Relaxed structures: WMoO6

In WMoO6, every W atom was replaced by Cr or Te. Each began in the structure of WMoO6, and the atoms and the lattice relaxed within its symmetry.

CrMoO6 (P4/mmm), spin-polarized, unstable to distortion according to a learned potential, relaxed in PBEsol (VASP):
{"group": "P4/mmm", "cell": {"a": 3.709, "c": 7.352}, "sites": [["Cr", "1b", 0, 0, 0.5], ["Mo", "1a", 0, 0, 0], ["O", "2e", 0, 0.5, 0.5], ["O", "2f", 0, 0.5, 0], ["O", "2g", 0, 0, 0.2575]]}
